Relaxed structures: ScGa3Al3N7

In ScGa3Al3N7, one N atom in 21 (site 3 of 7) was replaced by C, P or S. All runs used one cell of 42 atoms, in which the atoms and the lattice relaxed.

ScGa3Al3N7 (Cm), relaxed in HSE06:
{"group": "Cm", "cell": {"a": 10.534, "b": 3.174, "c": 9.541, "beta": 95.51}, "sites": [["Al", "2a", 0.2878, 0, 0.1546], ["Al", "2a", 0.3595, 0.5, 0.4298], ["Al", "2a", 0.4287, 0, 0.7069], ["Ga", "2a", 0.0709, 0.5, 0.284], ["Ga", "2a", 0.1438, 0, 0.5642], ["Ga", "2a", 0.4952, 0.5, 0.0023], ["N", "2a", 0.0218, 0.5, 0.8874], ["N", "2a", 0.1103, 0, 0.1764], ["N", "2a", 0.1834, 0.5, 0.4581], ["N", "2a", 0.2557, 0, 0.7376], ["N", "2a", 0.3218, 0.5, 0.0561], ["N", "2a", 0.392, 0, 0.3284], ["N", "2a", 0.4642, 0.5, 0.6047], ["Sc", "2a", 0.2149, 0.5, 0.8594]]}

C substituting for N (site 3 of 7) in ScGa3Al3N7 (Cm), 1 in 21, spin-polarized, relaxed in HSE06:
42
Lattice="5.2981 -4.7886 0.0159 -5.2981 -4.7886 -0.0159 0.9345 0 -9.4601" pbc="T T T"
N 0.597 -7.976 -8.399
N 0.607 -4.789 -8.387
N 0.597 -1.601 -8.399
Sc 3.828 -6.386 -8.12
Sc -1.458 -4.789 -8.129
Sc 3.828 -3.191 -8.12
N -2.019 -6.386 -6.994
N 3.285 -4.789 -6.975
N -2.019 -3.191 -6.994
Al 1.422 -7.986 -6.693
Al 1.435 -4.789 -6.675
Al 1.422 -1.591 -6.693
N 0.958 -6.389 -5.723
N -4.361 -4.789 -5.746
N 0.958 -3.188 -5.723
Ga -0.978 -6.374 -5.347
Ga 4.299 -4.789 -5.319
Ga -0.978 -3.203 -5.347
N -1.551 -4.789 -4.367
N 3.805 -6.405 -4.332
N 3.805 -3.173 -4.332
Al 1.92 -6.461 -4.056
Al -3.422 -4.789 -4.086
Al 1.92 -3.116 -4.056
C 1.37 -4.789 -3.152
N 1.447 -8.017 -3.093
N 1.447 -1.561 -3.093
Ga -0.483 -7.969 -2.685
Ga -0.541 -4.789 -2.694
Ga -0.483 -1.609 -2.685
N -1.038 -6.395 -1.655
N 4.319 -4.789 -1.653
N -1.038 -3.182 -1.655
Al -2.918 -6.38 -1.462
Al -2.918 -3.197 -1.462
Al 2.455 -4.789 -1.425
N 1.929 -6.374 -0.533
N -3.358 -4.789 -0.52
N 1.929 -3.203 -0.533
Ga 0.045 -6.375 -0.025
Ga -5.234 -4.789 -0.024
Ga 0.045 -3.202 -0.025

C substituting for N (site 3 of 7) in ScGa3Al3N7 (Cm), 1 in 21, spin-polarized, relaxed in PBEsol:
42
Lattice="5.2993 -4.7906 0.016 -5.2993 -4.7906 -0.016 0.9345 0 -9.4632" pbc="T T T"
N 0.591 -7.98 -8.402
N 0.601 -4.791 -8.391
N 0.591 -1.601 -8.402
Sc 3.827 -6.388 -8.126
Sc -1.459 -4.791 -8.133
Sc 3.827 -3.193 -8.126
N -2.015 -6.39 -6.999
N 3.291 -4.791 -6.981
N -2.015 -3.192 -6.999
Al 1.422 -7.991 -6.696
Al 1.434 -4.791 -6.68
Al 1.422 -1.591 -6.696
N 0.959 -6.391 -5.73
N -4.36 -4.791 -5.75
N 0.959 -3.19 -5.73
Ga -0.974 -6.377 -5.352
Ga -0.974 -3.204 -5.352
Ga 4.305 -4.791 -5.324
N -1.545 -4.791 -4.368
N 3.809 -6.407 -4.337
N 3.809 -3.174 -4.337
Al 1.919 -6.453 -4.054
Al -3.422 -4.791 -4.085
Al 1.919 -3.129 -4.054
N 1.446 -8.019 -3.094
C 1.381 -4.791 -3.142
N 1.446 -1.563 -3.094
Ga -0.482 -7.973 -2.686
Ga -0.52 -4.791 -2.695
Ga -0.482 -1.608 -2.686
N -1.037 -6.398 -1.657
N 4.32 -4.791 -1.652
N -1.037 -3.183 -1.657
Al -2.921 -6.381 -1.459
Al -2.921 -3.2 -1.459
Al 2.443 -4.791 -1.431
N 1.923 -6.381 -0.525
N -3.362 -4.791 -0.514
N 1.923 -3.2 -0.525
Ga 0.037 -6.379 -0.021
Ga -5.242 -4.791 -0.021
Ga 0.037 -3.202 -0.021

C substituting for N (site 3 of 7) in ScGa3Al3N7 (Cm), 1 in 21, spin-polarized, relaxed in r2SCAN:
42
Lattice="5.3006 -4.7899 0.0164 -5.3006 -4.7899 -0.0164 0.9341 0 -9.4677" pbc="T T T"
N 0.6 -7.978 -8.405
N 0.611 -4.79 -8.394
N 0.6 -1.601 -8.405
Sc 3.829 -6.387 -8.128
Sc -1.458 -4.79 -8.138
Sc 3.829 -3.192 -8.128
N -2.021 -6.388 -6.995
N 3.286 -4.79 -6.975
N -2.021 -3.191 -6.995
Al 1.422 -7.988 -6.697
Al 1.434 -4.79 -6.68
Al 1.422 -1.591 -6.697
N -4.361 -4.79 -5.751
N 0.96 -6.39 -5.729
N 0.96 -3.189 -5.729
Ga -0.977 -6.376 -5.352
Ga -0.977 -3.204 -5.352
Ga 4.304 -4.79 -5.323
N -1.552 -4.79 -4.37
N 3.805 -6.406 -4.335
N 3.805 -3.174 -4.335
Al 1.917 -6.459 -4.057
Al -3.425 -4.79 -4.088
Al 1.917 -3.121 -4.057
N 1.448 -8.018 -3.096
C 1.376 -4.79 -3.149
N 1.448 -1.561 -3.096
Ga -0.482 -7.971 -2.687
Ga -0.531 -4.79 -2.7
Ga -0.482 -1.609 -2.687
N -1.04 -6.396 -1.658
N 4.319 -4.79 -1.653
N -1.04 -3.184 -1.658
Al -2.921 -6.381 -1.463
Al -2.921 -3.199 -1.463
Al 2.451 -4.79 -1.429
N 1.926 -6.378 -0.537
N -3.363 -4.79 -0.524
N 1.926 -3.202 -0.537
Ga 0.042 -6.377 -0.025
Ga -5.238 -4.79 -0.025
Ga 0.042 -3.203 -0.025

P substituting for N (site 3 of 7) in ScGa3Al3N7 (Cm), 1 in 21, relaxed in PBEsol:
42
Lattice="5.3284 -4.8187 0.0019 -5.3284 -4.8187 -0.0019 0.9654 0 -9.5881" pbc="T T T"
N 0.615 -8.05 -8.537
N 0.611 -4.819 -8.515
N 0.615 -1.588 -8.537
Sc -1.452 -4.819 -8.256
Sc 3.889 -6.443 -8.17
Sc 3.889 -3.195 -8.17
N -2.003 -6.393 -7.07
N 3.325 -4.819 -7.057
N -2.003 -3.245 -7.07
Al 1.45 -8.068 -6.84
Al 1.464 -4.819 -6.803
Al 1.45 -1.569 -6.84
N 0.991 -6.467 -5.899
N 0.991 -3.171 -5.899
N -4.377 -4.819 -5.829
Ga -0.926 -6.389 -5.436
Ga 4.343 -4.819 -5.405
Ga -0.926 -3.249 -5.436
N 3.883 -6.476 -4.434
N -1.575 -4.819 -4.438
N 3.883 -3.162 -4.434
Al 1.991 -6.655 -4.276
Al 1.991 -2.982 -4.276
Al -3.456 -4.819 -4.145
N 1.46 -8.085 -3.141
P 1.424 -4.819 -3.147
N 1.46 -1.552 -3.141
Ga -0.493 -8.019 -2.723
Ga -0.748 -4.819 -2.661
Ga -0.493 -1.618 -2.723
N -1.078 -6.469 -1.65
N 4.376 -4.819 -1.674
N -1.078 -3.169 -1.65
Al -2.964 -6.45 -1.443
Al -2.964 -3.188 -1.443
Al 2.534 -4.819 -1.216
N -3.369 -4.819 -0.531
N 1.945 -6.452 -0.413
N 1.945 -3.186 -0.413
Ga 0.032 -6.424 -0.006
Ga -5.247 -4.819 -0.023
Ga 0.032 -3.214 -0.006

S substituting for N (site 3 of 7) in ScGa3Al3N7 (Cm), 1 in 21, spin-polarized, relaxed in HSE06:
42
Lattice="5.3164 -4.8075 0.0059 -5.3164 -4.8075 -0.0059 0.956 0 -9.5989" pbc="T T T"
Ga -4.336 -4.807 -9.601
N 0.641 -7.999 -8.524
N 0.61 -4.807 -8.52
N 0.641 -1.616 -8.524
Sc -1.473 -4.807 -8.264
Sc 3.882 -6.353 -8.236
Sc 3.882 -3.262 -8.236
N -1.999 -6.4 -7.085
N -1.999 -3.215 -7.085
N 3.286 -4.807 -7.008
Al 1.457 -8.029 -6.837
Al 1.449 -4.807 -6.8
Al 1.457 -1.586 -6.837
N 0.975 -6.435 -5.852
N 0.975 -3.18 -5.852
N -4.363 -4.807 -5.836
Ga -0.954 -6.392 -5.46
Ga -0.954 -3.223 -5.46
Ga 4.328 -4.807 -5.41
N 3.85 -6.448 -4.419
N -1.546 -4.807 -4.431
N 3.85 -3.167 -4.419
Al 1.988 -6.636 -4.279
Al 1.988 -2.979 -4.279
Al -3.443 -4.807 -4.166
N 1.46 -8.049 -3.167
N 1.46 -1.566 -3.167
S 1.461 -4.807 -3.088
Ga -0.492 -8.004 -2.734
Ga -0.78 -4.807 -2.662
Ga -0.492 -1.61 -2.734
N -1.065 -6.439 -1.674
N 4.376 -4.807 -1.718
N -1.065 -3.176 -1.674
Al -2.969 -6.414 -1.461
Al -2.969 -3.201 -1.461
Al 2.604 -4.807 -1.067
N 1.906 -6.466 -0.498
N -3.384 -4.807 -0.545
N 1.906 -3.149 -0.498
Ga 0.038 -6.411 -0.007
Ga 0.038 -3.204 -0.007

S substituting for N (site 3 of 7) in ScGa3Al3N7 (Cm), 1 in 21, spin-polarized, relaxed in PBEsol:
42
Lattice="5.3179 -4.812 0.0077 -5.3179 -4.812 -0.0077 0.953 0 -9.6006" pbc="T T T"
Ga -4.338 -4.812 -9.604
N 0.626 -8.011 -8.528
N 0.6 -4.812 -8.523
N 0.626 -1.613 -8.528
Sc -1.476 -4.812 -8.268
Sc 3.876 -6.378 -8.226
Sc 3.876 -3.246 -8.226
N -1.999 -6.404 -7.09
N -1.999 -3.22 -7.09
N 3.295 -4.812 -7.028
Al 1.452 -8.04 -6.84
Al 1.446 -4.812 -6.808
Al 1.452 -1.585 -6.84
N 0.975 -6.439 -5.86
N 0.975 -3.185 -5.86
N -4.365 -4.812 -5.84
Ga -0.95 -6.396 -5.462
Ga -0.95 -3.228 -5.462
Ga 4.333 -4.812 -5.415
N 3.856 -6.452 -4.423
N -1.545 -4.812 -4.435
N 3.856 -3.172 -4.423
Al 1.99 -6.645 -4.284
Al 1.99 -2.979 -4.284
Al -3.446 -4.812 -4.164
N 1.461 -8.055 -3.16
N 1.461 -1.569 -3.16
S 1.456 -4.812 -3.093
Ga -0.488 -8.013 -2.736
Ga -0.784 -4.812 -2.661
Ga -0.488 -1.611 -2.736
N -1.063 -6.448 -1.672
N 4.374 -4.812 -1.714
N -1.063 -3.176 -1.672
Al -2.971 -6.423 -1.454
Al -2.971 -3.201 -1.454
Al 2.592 -4.812 -1.085
N 1.908 -6.462 -0.482
N -3.385 -4.812 -0.538
N 1.908 -3.162 -0.482
Ga 0.03 -6.417 -0.003
Ga 0.03 -3.207 -0.003

S substituting for N (site 3 of 7) in ScGa3Al3N7 (Cm), 1 in 21, spin-polarized, relaxed in r2SCAN:
42
Lattice="5.3185 -4.8102 0.0063 -5.3185 -4.8102 -0.0063 0.9556 0 -9.607" pbc="T T T"
Ga -4.343 -4.81 -9.61
N 0.644 -8.003 -8.53
N 0.613 -4.81 -8.527
N 0.644 -1.618 -8.53
Sc -1.475 -4.81 -8.273
Sc 3.884 -6.359 -8.244
Sc 3.884 -3.261 -8.244
N -2.001 -6.403 -7.087
N -2.001 -3.218 -7.087
N 3.288 -4.81 -7.012
Al 1.457 -8.033 -6.842
Al 1.449 -4.81 -6.806
Al 1.457 -1.587 -6.842
N 0.977 -6.438 -5.857
N 0.977 -3.183 -5.857
N -4.363 -4.81 -5.842
Ga -0.952 -6.395 -5.465
Ga -0.952 -3.225 -5.465
Ga 4.333 -4.81 -5.416
N 3.851 -6.452 -4.423
N -1.547 -4.81 -4.434
N 3.851 -3.169 -4.423
Al 1.987 -6.638 -4.281
Al 1.987 -2.983 -4.281
Al -3.446 -4.81 -4.168
N 1.462 -8.053 -3.169
N 1.462 -1.567 -3.169
S 1.459 -4.81 -3.09
Ga -0.491 -8.009 -2.739
Ga -0.778 -4.81 -2.664
Ga -0.491 -1.611 -2.739
N -1.067 -6.443 -1.675
N 4.375 -4.81 -1.722
N -1.067 -3.177 -1.675
Al -2.973 -6.416 -1.461
Al -2.973 -3.204 -1.461
Al 2.602 -4.81 -1.069
N 1.905 -6.469 -0.5
N -3.391 -4.81 -0.549
N 1.905 -3.152 -0.5
Ga 0.036 -6.414 -0.007
Ga 0.036 -3.206 -0.007
